Magnetic moments of Ti6Co8Ni8Ge7 (Fm-3m)

The starting structure is that of Mg6Ni16Ge7 (Fm-3m), with the Ni on one of its sites replaced by Co, and Mg replaced by Ti.

Method
VASP relaxed the atoms and the lattice in PBE, with PBE PAW potentials (Ti_pv, Co, Ni_pv, Ge_d), a 520 eV cutoff, Gaussian smearing of 0.1 eV and 4×4×4 k-points along the computed cell's own vectors. The spins are collinear and spin–orbit coupling is left out, so no moment has an orbital part. An atom's moment is the part within a sphere round it, so the atoms' moments needn't add up to the cell's.

Computing times, on virtual CPUs of a shared Intel Xeon server
Method | k-points | Work | Runs | Total CPU time
PBE (VASP) | 4×4×4 | 1 cell of 29 atoms, relaxed | 4 | 3.3 h
A total includes any relaxation, mostly from another method's geometry, and further runs for band edges, spin states, other properties or references, whose cells and meshes can differ.

The PBE formation energy is against the pure elements, each relaxed by the same method, and has no fitted corrections. In a test on known compounds, such values lay typically 0.05 eV per atom from measured enthalpies, and over 0.18 in one case of ten. It doesn't show whether the crystal is stable against other compounds.

Structure
The crystal is cubic, Fm-3m (No. 225), with a = 11.355 Å. These and the sites are of the conventional cell, and the computed one has 29 atoms.

Element | Site | Position | Spin moment in PBE (μB)
Ti | 24e | 0, 0, 0.2914 | 0.00
Co | 32f | 0.1191, 0.1191, 0.1191 | 0.00
Ni | 32f | 0.1657, 0.1657, 0.3343 | 0.00
Ge | 4a | 0, 0, 0 | 0.00
Ge | 24d | 0, 1/4, 1/4 | 0.00

Results
Net spin moment of the 29-atom cell: PBE gives 0.00 μB
Formation energy: PBE gives −0.429 eV/atom
Volume: PBE gives 12.62 Å³ per atom

In PBE the state given has no atom with a moment of 0.1 μB or more, and no gap or one of under 0.1 eV. Its spins started with sizes of 2.5 μB on Co and 1.5 μB on Ni. The crystal was relaxed from a start with parallel spins. No antiparallel start was tried, and one might keep its moments. The relaxation kept the symmetry of the atoms and their starting spins. Any distortions of under 0.02 Å were then averaged out.